Relaxed structures: Ba2BiTaO6

In Ba2BiTaO6, every Bi atom was replaced by Al, Sc or As. Each began in the structure of Ba2BiTaO6, and the atoms and the lattice relaxed within its symmetry.

Ba2BiTaO6 (C2/m), relaxed in OFR2 (VASP):
{"group": "C2/m", "cell": {"a": 10.401, "b": 6.014, "c": 6.092, "beta": 125.24}, "sites": [["Ba", "4i", 0.2487, 0, 0.7424], ["Bi", "2a", 0, 0, 0], ["O", "4i", 0.2289, 0.5, 0.8006], ["O", "8j", 0.0396, 0.2667, 0.3122], ["Ta", "2d", 0, 0.5, 0.5]]}

Ba2AlTaO6 (Fm-3m), relaxed in OFR2 (VASP):
{"group": "Fm-3m", "cell": {"a": 7.946}, "sites": [["Al", "4a", 0, 0, 0], ["Ba", "8c", 0.25, 0.25, 0.25], ["O", "24e", 0, 0, 0.2473], ["Ta", "4b", 0, 0, 0.5]]}

Ba2ScTaO6 (Fm-3m), relaxed in OFR2 (VASP):
{"group": "Fm-3m", "cell": {"a": 8.207}, "sites": [["Ba", "8c", 0.25, 0.25, 0.25], ["O", "24e", 0, 0, 0.2566], ["Sc", "4a", 0, 0, 0], ["Ta", "4b", 0, 0, 0.5]]}

Ba2AsTaO6 (Fm-3m), unstable to distortion according to a learned potential, relaxed in OFR2 (VASP):
{"group": "Fm-3m", "cell": {"a": 8.265}, "sites": [["As", "4a", 0, 0, 0], ["Ba", "8c", 0.25, 0.25, 0.25], ["O", "24e", 0, 0, 0.2592], ["Ta", "4b", 0, 0, 0.5]]}
